Relaxed structures: BN

Biaxial strain was applied to a sheet of BN in its plane. Positive strain is tensile. Only the atoms relaxed in the strained cells.

A sheet of BN, +3% biaxial strain in its plane, relaxed in PBEsol (GPAW):
2
Lattice="2.5788 0 0 -1.2894 2.2333 0 0 0 13.0038" pbc="T T F"
B 0 0 6.502
N 1.289 0.744 6.502
